Relaxed structures: CdTe

In CdTe, every Cd atom was replaced by Zn or Hg. Each began in the structure of CdTe, and the atoms and the lattice relaxed within its symmetry.

CdTe (F-43m), relaxed in PW91 (GPAW):
{"group": "F-43m", "cell": {"a": 6.59}, "sites": [["Cd", "4a", 0, 0, 0], ["Te", "4c", 0.25, 0.25, 0.25]]}

HgTe (F-43m), relaxed in PW91 (GPAW):
{"group": "F-43m", "cell": {"a": 6.643}, "sites": [["Hg", "4a", 0, 0, 0], ["Te", "4c", 0.25, 0.25, 0.25]]}

HgTe (F-43m), held on the lattice of CdTe, relaxed in r2SCAN (VASP):
{"group": "F-43m", "cell": {"a": 6.558}, "sites": [["Hg", "4a", 0, 0, 0], ["Te", "4c", 0.25, 0.25, 0.25]]}

HgTe (F-43m), held on the lattice of CdTe, relaxed in PW91 (GPAW):
{"group": "F-43m", "cell": {"a": 6.59}, "sites": [["Hg", "4a", 0, 0, 0], ["Te", "4c", 0.25, 0.25, 0.25]]}

HgTe (F-43m), held on the lattice of CdTe, relaxed in rSCAN (GPAW):
{"group": "F-43m", "cell": {"a": 6.541}, "sites": [["Hg", "4a", 0, 0, 0], ["Te", "4c", 0.25, 0.25, 0.25]]}

HgTe (F-43m), held on the lattice of CdTe, relaxed in optB88-vdW (CP2K):
{"group": "F-43m", "cell": {"a": 6.645}, "sites": [["Hg", "4a", 0, 0, 0], ["Te", "4c", 0.25, 0.25, 0.25]]}
